Relaxed structures: C14H10

Hydrostatic pressure was applied to C14H10. The atoms and the lattice relaxed at each pressure.

C14H10 (P21), relaxed in HSE06+D3 (VASP):
{"group": "P2_1", "cell": {"a": 8.532, "b": 5.928, "c": 9.301, "beta": 97.54}, "sites": [["C", "2a", 0.0335, 0.7587, 0.7329], ["C", "2a", 0.0722, 0.9265, 0.6379], ["C", "2a", 0.0919, 0.7678, 0.8779], ["C", "2a", 0.1669, 0.1033, 0.6904], ["C", "2a", 0.1901, 0.9453, 0.9348], ["C", "2a", 0.226, 0.1176, 0.8385], ["C", "2a", 0.2299, 0.7932, 0.1887], ["C", "2a", 0.2545, 0.96, 0.0865], ["C", "2a", 0.2944, 0.8129, 0.3318], ["C", "2a", 0.3214, 0.3043, 0.8923], ["C", "2a", 0.3475, 0.15, 0.1349], ["C", "2a", 0.3784, 0.3208, 0.0345], ["C", "2a", 0.3856, 0.0017, 0.3791], ["C", "2a", 0.4112, 0.1673, 0.2817], ["H", "2a", 0.0275, 0.917, 0.5236], ["H", "2a", 0.0431, 0.1205, 0.3067], ["H", "2a", 0.0606, 0.6348, 0.9483], ["H", "2a", 0.1596, 0.6456, 0.156], ["H", "2a", 0.1978, 0.2353, 0.6185], ["H", "2a", 0.2728, 0.682, 0.4081], ["H", "2a", 0.3472, 0.4336, 0.8167], ["H", "2a", 0.4348, 0.018, 0.492], ["H", "2a", 0.4497, 0.4643, 0.0745], ["H", "2a", 0.4825, 0.3139, 0.3155]]}

C14H10 (P21), relaxed in rVV10 (our DFT code):
{"group": "P2_1", "cell": {"a": 8.394, "b": 5.887, "c": 9.249, "beta": 97.15}, "sites": [["C", "2a", 0.03, 0.7551, 0.7295], ["C", "2a", 0.0698, 0.9257, 0.6333], ["C", "2a", 0.0894, 0.7638, 0.8764], ["C", "2a", 0.1662, 0.1056, 0.6865], ["C", "2a", 0.1893, 0.944, 0.934], ["C", "2a", 0.226, 0.1202, 0.8364], ["C", "2a", 0.2296, 0.7886, 0.1907], ["C", "2a", 0.2546, 0.9585, 0.0873], ["C", "2a", 0.2952, 0.8087, 0.3356], ["C", "2a", 0.3223, 0.3098, 0.8909], ["C", "2a", 0.3489, 0.1526, 0.1364], ["C", "2a", 0.3801, 0.3264, 0.0351], ["C", "2a", 0.3874, 0.0011, 0.3835], ["C", "2a", 0.4133, 0.1699, 0.2849], ["H", "2a", 0.0247, 0.9159, 0.5178], ["H", "2a", 0.0479, 0.1149, 0.3107], ["H", "2a", 0.0577, 0.6286, 0.9477], ["H", "2a", 0.1583, 0.6386, 0.1576], ["H", "2a", 0.1981, 0.2397, 0.6138], ["H", "2a", 0.2731, 0.6759, 0.4129], ["H", "2a", 0.3482, 0.4413, 0.8143], ["H", "2a", 0.4369, 0.018, 0.4976], ["H", "2a", 0.452, 0.4724, 0.0758], ["H", "2a", 0.4854, 0.3192, 0.3192]]}

C14H10 (P21), relaxed in r2SCAN+D3(BJ) (our DFT code):
{"group": "P2_1", "cell": {"a": 8.377, "b": 5.876, "c": 9.249, "beta": 97.01}, "sites": [["C", "2a", 0.0307, 0.7563, 0.7316], ["C", "2a", 0.0706, 0.926, 0.6359], ["C", "2a", 0.0898, 0.7648, 0.8774], ["C", "2a", 0.1668, 0.1047, 0.6885], ["C", "2a", 0.1896, 0.944, 0.9344], ["C", "2a", 0.2262, 0.1191, 0.8373], ["C", "2a", 0.2292, 0.7899, 0.1897], ["C", "2a", 0.2544, 0.9586, 0.0867], ["C", "2a", 0.2943, 0.8103, 0.3335], ["C", "2a", 0.3225, 0.3079, 0.8911], ["C", "2a", 0.3484, 0.1518, 0.1351], ["C", "2a", 0.38, 0.3245, 0.0343], ["C", "2a", 0.3862, 0.0018, 0.3808], ["C", "2a", 0.4123, 0.1695, 0.2826], ["H", "2a", 0.0257, 0.9163, 0.5212], ["H", "2a", 0.0473, 0.1171, 0.308], ["H", "2a", 0.0581, 0.6303, 0.9482], ["H", "2a", 0.1583, 0.6406, 0.157], ["H", "2a", 0.1988, 0.2382, 0.6163], ["H", "2a", 0.2722, 0.6783, 0.4105], ["H", "2a", 0.3484, 0.4385, 0.815], ["H", "2a", 0.4355, 0.0187, 0.494], ["H", "2a", 0.4518, 0.4695, 0.0745], ["H", "2a", 0.4843, 0.3179, 0.3161]]}

C14H10 (P21), at 1 GPa, relaxed in HSE06+D3 (VASP):
{"group": "P2_1", "cell": {"a": 8.242, "b": 5.786, "c": 9.125, "beta": 96.71}, "sites": [["C", "2a", 0.0312, 0.7519, 0.7288], ["C", "2a", 0.0715, 0.924, 0.632], ["C", "2a", 0.09, 0.7612, 0.8761], ["C", "2a", 0.1676, 0.1062, 0.6851], ["C", "2a", 0.1898, 0.9437, 0.9335], ["C", "2a", 0.2265, 0.1211, 0.8355], ["C", "2a", 0.2304, 0.7865, 0.1913], ["C", "2a", 0.255, 0.9587, 0.0874], ["C", "2a", 0.297, 0.8063, 0.3362], ["C", "2a", 0.3225, 0.3138, 0.89], ["C", "2a", 0.3487, 0.1547, 0.1362], ["C", "2a", 0.3798, 0.331, 0.0344], ["C", "2a", 0.3897, 0.0008, 0.3837], ["C", "2a", 0.4143, 0.1722, 0.2849], ["H", "2a", 0.0267, 0.9136, 0.516], ["H", "2a", 0.0471, 0.1098, 0.311], ["H", "2a", 0.0577, 0.6247, 0.9479], ["H", "2a", 0.1585, 0.6349, 0.1584], ["H", "2a", 0.2001, 0.2419, 0.612], ["H", "2a", 0.2754, 0.6713, 0.4139], ["H", "2a", 0.3486, 0.4468, 0.8129], ["H", "2a", 0.4405, 0.0175, 0.4979], ["H", "2a", 0.4515, 0.4789, 0.0751], ["H", "2a", 0.4872, 0.323, 0.3183]]}

C14H10 (P21), at 1 GPa, relaxed in rVV10 (our DFT code):
{"group": "P2_1", "cell": {"a": 8.137, "b": 5.783, "c": 9.092, "beta": 96.3}, "sites": [["C", "2a", 0.0284, 0.7488, 0.7263], ["C", "2a", 0.0687, 0.9232, 0.6284], ["C", "2a", 0.0884, 0.7578, 0.8751], ["C", "2a", 0.1662, 0.1075, 0.6819], ["C", "2a", 0.1892, 0.9423, 0.933], ["C", "2a", 0.226, 0.1226, 0.8337], ["C", "2a", 0.2307, 0.7834, 0.1932], ["C", "2a", 0.2551, 0.9574, 0.0881], ["C", "2a", 0.2982, 0.804, 0.3396], ["C", "2a", 0.3225, 0.3172, 0.8884], ["C", "2a", 0.3495, 0.1567, 0.1373], ["C", "2a", 0.3805, 0.3347, 0.0345], ["C", "2a", 0.3911, 0.0013, 0.3874], ["C", "2a", 0.4155, 0.1748, 0.2873], ["H", "2a", 0.0231, 0.9127, 0.5115], ["H", "2a", 0.0505, 0.1053, 0.314], ["H", "2a", 0.0565, 0.6195, 0.9477], ["H", "2a", 0.1584, 0.63, 0.1601], ["H", "2a", 0.199, 0.2447, 0.608], ["H", "2a", 0.2765, 0.668, 0.4184], ["H", "2a", 0.3483, 0.4514, 0.8103], ["H", "2a", 0.4419, 0.0191, 0.5026], ["H", "2a", 0.4524, 0.4844, 0.0758], ["H", "2a", 0.4884, 0.3277, 0.3211]]}

C14H10 (P21), at 1 GPa, relaxed in r2SCAN+D3(BJ) (our DFT code):
{"group": "P2_1", "cell": {"a": 8.112, "b": 5.752, "c": 9.085, "beta": 96.27}, "sites": [["C", "2a", 0.0288, 0.7495, 0.7276], ["C", "2a", 0.0698, 0.9233, 0.6302], ["C", "2a", 0.0884, 0.7583, 0.8756], ["C", "2a", 0.1672, 0.1071, 0.6834], ["C", "2a", 0.1894, 0.9422, 0.9331], ["C", "2a", 0.2265, 0.1221, 0.8344], ["C", "2a", 0.2299, 0.7838, 0.1921], ["C", "2a", 0.2548, 0.9574, 0.0875], ["C", "2a", 0.297, 0.8046, 0.3377], ["C", "2a", 0.3231, 0.3164, 0.8888], ["C", "2a", 0.3491, 0.1563, 0.1364], ["C", "2a", 0.3807, 0.3339, 0.0341], ["C", "2a", 0.3899, 0.0016, 0.3852], ["C", "2a", 0.4146, 0.1746, 0.2856], ["H", "2a", 0.0248, 0.9128, 0.5139], ["H", "2a", 0.0506, 0.1068, 0.3123], ["H", "2a", 0.0561, 0.6204, 0.9477], ["H", "2a", 0.1577, 0.6306, 0.1593], ["H", "2a", 0.2005, 0.244, 0.6101], ["H", "2a", 0.275, 0.669, 0.416], ["H", "2a", 0.3492, 0.4503, 0.8112], ["H", "2a", 0.4406, 0.0192, 0.4997], ["H", "2a", 0.4527, 0.4831, 0.0751], ["H", "2a", 0.4878, 0.3271, 0.3187]]}

C14H10 (P21), at 2 GPa, relaxed in HSE06+D3 (VASP):
{"group": "P2_1", "cell": {"a": 8.058, "b": 5.693, "c": 9.016, "beta": 96.13}, "sites": [["C", "2a", 0.0298, 0.7471, 0.7264], ["C", "2a", 0.0709, 0.9224, 0.6285], ["C", "2a", 0.0888, 0.7566, 0.875], ["C", "2a", 0.168, 0.1082, 0.6819], ["C", "2a", 0.1894, 0.9426, 0.9328], ["C", "2a", 0.2267, 0.1234, 0.8337], ["C", "2a", 0.2298, 0.7824, 0.1931], ["C", "2a", 0.2548, 0.9578, 0.088], ["C", "2a", 0.2979, 0.8023, 0.339], ["C", "2a", 0.3231, 0.3199, 0.8885], ["C", "2a", 0.3492, 0.1576, 0.137], ["C", "2a", 0.3806, 0.3374, 0.0342], ["C", "2a", 0.3917, 0.0005, 0.3865], ["C", "2a", 0.416, 0.1754, 0.2867], ["H", "2a", 0.026, 0.9115, 0.5114], ["H", "2a", 0.0493, 0.1023, 0.3136], ["H", "2a", 0.0563, 0.6175, 0.9477], ["H", "2a", 0.1567, 0.6282, 0.1603], ["H", "2a", 0.2014, 0.2466, 0.6081], ["H", "2a", 0.2761, 0.6649, 0.4177], ["H", "2a", 0.3492, 0.4553, 0.8104], ["H", "2a", 0.4434, 0.0176, 0.5015], ["H", "2a", 0.4527, 0.4882, 0.0755], ["H", "2a", 0.4902, 0.3288, 0.3197]]}

C14H10 (P21), at 2 GPa, relaxed in rVV10 (our DFT code):
{"group": "P2_1", "cell": {"a": 7.988, "b": 5.68, "c": 9.022, "beta": 95.97}, "sites": [["C", "2a", 0.0278, 0.7447, 0.7236], ["C", "2a", 0.0698, 0.9221, 0.6253], ["C", "2a", 0.0872, 0.7538, 0.8735], ["C", "2a", 0.168, 0.1101, 0.6795], ["C", "2a", 0.1888, 0.9417, 0.9321], ["C", "2a", 0.2267, 0.1256, 0.8325], ["C", "2a", 0.2294, 0.779, 0.1938], ["C", "2a", 0.2544, 0.9567, 0.0883], ["C", "2a", 0.2984, 0.7988, 0.3409], ["C", "2a", 0.3235, 0.324, 0.8879], ["C", "2a", 0.3495, 0.1598, 0.1381], ["C", "2a", 0.3813, 0.3415, 0.035], ["C", "2a", 0.3927, 0.9997, 0.389], ["C", "2a", 0.4167, 0.1774, 0.2888], ["H", "2a", 0.025, 0.9106, 0.5076], ["H", "2a", 0.0519, 0.0986, 0.3171], ["H", "2a", 0.0544, 0.6131, 0.9464], ["H", "2a", 0.1556, 0.6231, 0.1605], ["H", "2a", 0.2024, 0.2499, 0.6054], ["H", "2a", 0.2765, 0.6598, 0.42], ["H", "2a", 0.3499, 0.4607, 0.8094], ["H", "2a", 0.4448, 0.0172, 0.5047], ["H", "2a", 0.4537, 0.4938, 0.077], ["H", "2a", 0.4911, 0.3328, 0.3223]]}

C14H10 (P21), at 3 GPa, relaxed in HSE06+D3 (VASP):
{"group": "P2_1", "cell": {"a": 7.888, "b": 5.638, "c": 8.933, "beta": 95.62}, "sites": [["C", "2a", 0.0284, 0.744, 0.7245], ["C", "2a", 0.0704, 0.9214, 0.6258], ["C", "2a", 0.088, 0.7532, 0.8741], ["C", "2a", 0.1683, 0.1096, 0.6795], ["C", "2a", 0.1893, 0.9415, 0.9322], ["C", "2a", 0.2271, 0.1246, 0.8323], ["C", "2a", 0.23, 0.7793, 0.1943], ["C", "2a", 0.2551, 0.9568, 0.0884], ["C", "2a", 0.2993, 0.7993, 0.3411], ["C", "2a", 0.3235, 0.324, 0.8873], ["C", "2a", 0.3495, 0.1598, 0.1376], ["C", "2a", 0.3811, 0.3419, 0.0342], ["C", "2a", 0.3937, 0.0004, 0.3885], ["C", "2a", 0.4172, 0.1779, 0.2881], ["H", "2a", 0.025, 0.9102, 0.5081], ["H", "2a", 0.0518, 0.0976, 0.3155], ["H", "2a", 0.0552, 0.6124, 0.9475], ["H", "2a", 0.156, 0.6232, 0.1614], ["H", "2a", 0.2026, 0.2499, 0.6053], ["H", "2a", 0.2773, 0.6603, 0.4204], ["H", "2a", 0.3497, 0.4608, 0.8085], ["H", "2a", 0.4462, 0.018, 0.5041], ["H", "2a", 0.4534, 0.4948, 0.0758], ["H", "2a", 0.4921, 0.3334, 0.3207]]}
